Crystal record: Nb3Zr3VBi2 (P-62m)

Nb3Zr3VBi2 was modelled from Hf3Zr3VBi2 (P-62m) by replacing Hf by Nb.

Method
We optimised the atoms and lattice with plane-wave r2SCAN, keeping the symmetry. For comparison we relaxed it with the hybrid HSE06, PBEsol and the machine-learned potential PET-OMat-S.

Computing times, on virtual CPUs of a shared AMD EPYC server
Method | k-points | One run
r2SCAN | 5×5×8 | 44 s on 1 CPU
PBEsol | 5×5×8 | 34 s on 1 CPU
r2SCAN+SOC | 5×5×8 | 64 s on 2 CPUs
HSE06 | 5×5×8 | 65 s on 6 CPUs
HSE12 | 5×5×8 | 68 s on 6 CPUs
PET-OMat-S | n/a | under 1 s on 1 CPU
One run is the wall time to compute the 9-atom cell from scratch, at fixed geometry with those k-points, plus any analysis of its bands, orbitals and charges, which differs between methods.

HSE06 tends to make a metal's bands too wide and its moments too large, so a GGA is often nearer to measurement. The density of states is a broadened average over interpolated bands, and can be 20% or more from the value at the Fermi level itself.

Structure
The crystal is hexagonal (P-62m). Its primitive cell in JSON:
{"lattice_angstrom": [[7.7769, 0.0, 0.0], [-3.8884, 6.735, 0.0], [0.0, 0.0, 3.5961]], "species": ["V", "Zr", "Zr", "Zr", "Nb", "Nb", "Nb", "Bi", "Bi"], "fractional": [[0.0, 0.0, 0.5], [0.0, 0.3843, 0.5], [0.3843, 0.0, 0.5], [0.6157, 0.6157, 0.5], [0.0, 0.7589, 0.0], [0.7589, 0.0, 0.0], [0.2411, 0.2411, 0.0], [0.6667, 0.3333, 0.0], [0.3333, 0.6667, 0.0]]}

Properties
Method | Formation energy (eV/atom) | Volume per atom (Å³) | Bulk modulus (GPa) | Density of states at E_F (states/eV per atom)
r2SCAN | −0.163 | 20.93 | n/a | 1.00
HSE06 | −0.207 | 20.66 | n/a | 0.69
PBEsol | −0.145 | 20.31 | n/a | 1.06
PET-OMat-S | −0.109 | 21.18 | 106 | n/a

It has no band gap in r2SCAN, and the states at the Fermi level are mainly Nb d and Zr d. It has none in HSE06 or HSE12 either.

Stability
At 0 K, PET-OMat-S finds no imaginary vibration in a supercell of 18 atoms.